Computed properties of Tl2Ag2SeS (Ima2)

Tl2Ag2SeS was built from TlCuSe (P4/nmm) by replacing Cu by Ag, then making a 1 + 1 superlattice of Se and S (100) planes, then rearranging the S and Se atoms into a pattern of space group Ima2.

Method
r2SCAN: meta-GGA DFT (VASP), gave the structure
HSE06: hybrid DFT (VASP), at the r2SCAN geometry
PBEsol: plane-wave DFT (VASP), relaxed for itself

Computing times, on virtual CPUs of a shared Intel Xeon server
Method | k-points | One run
r2SCAN (VASP) | 3×3×3 | not given
r2SCAN (GPAW) | 3×3×3 | 13 min on 8 CPUs
PBEsol (VASP) | 3×3×3 | not given
HSE06 (VASP) | 2×2×2 | not given
One run is the wall time to compute the 24-atom cell from scratch, at fixed geometry with those k-points, plus any analysis of its bands, orbitals and charges, which differs between methods.

Spin-orbit coupling is left out of the properties listed below, though the crystal holds Tl. The formation energy's elemental references include the S8 molecule.

Structure
data_Tl2Ag2SeS
_symmetry_space_group_name_H-M 'Ima2'
_symmetry_Int_Tables_number 46
_cell_length_a 8.527
_cell_length_b 8.523
_cell_length_c 16.451
_cell_angle_alpha 90
_cell_angle_beta 90
_cell_angle_gamma 90
loop_
_atom_site_label
_atom_site_fract_x
_atom_site_fract_y
_atom_site_fract_z
Ag1 0.0032 0.2487 0.0046
Ag2 0.25 0.0031 0.0048
Ag3 0.25 0.4966 0.0046
S1 0 0 0.6022
Se1 0 0 0.1147
S2 0.25 0.252 0.4028
Se2 0.25 0.7484 0.3989
Tl1 0 0 0.8323
Tl2 0 0 0.3339
Tl3 0.25 0.2626 0.1774
Tl4 0.25 0.7373 0.1744

Properties
Property | r2SCAN | HSE06 | PBEsol
Band gap (eV) | 0.72 | 1.07 | 0.25
Formation energy (eV/atom) | −0.295 | n/a | −0.197
Volume per atom (Å³) | 24.91 | n/a | 23.48
Harmonic-mean hole mass (m_e) | 0.66 | n/a | n/a

In r2SCAN the gap is indirect; the valence edge is mainly Se p, S p and Ag d; the conduction edge is mainly Tl p and Ag s.

Stability
At 0 K, the machine-learned potential MACE-MPA-0 finds almost no stiffness against one strain.